Relaxed structures: VS

In VS, every V atom was replaced by Ti or Ta. Each began in the structure of VS, and the atoms and the lattice relaxed within its symmetry.

VS (Pnma), relaxed in PBE (VASP):
{"group": "Pnma", "cell": {"a": 5.836, "b": 3.209, "c": 5.796}, "sites": [["S", "4c", 0.2177, 0.75, 0.5763], ["V", "4c", 0.0117, 0.75, 0.1953]]}

TiS (Cmcm), relaxed in PBE (VASP):
{"group": "Cmcm", "cell": {"a": 3.256, "b": 5.645, "c": 6.47}, "sites": [["S", "4c", 0, 0.1668, 0.75], ["Ti", "4b", 0, 0.5, 0]]}

TaS (Pnma), relaxed in PBE (VASP):
{"group": "Pnma", "cell": {"a": 6.449, "b": 3.306, "c": 5.965}, "sites": [["S", "4c", 0.2132, 0.75, 0.5743], ["Ta", "4c", 0.0122, 0.75, 0.196]]}

TaS (Pnma), held on the lattice of VS, relaxed in PBE (VASP):
{"group": "Pnma", "cell": {"a": 5.837, "b": 3.209, "c": 5.796}, "sites": [["S", "4c", 0.2042, 0.75, 0.5728], ["Ta", "4c", 0.0135, 0.75, 0.1984]]}
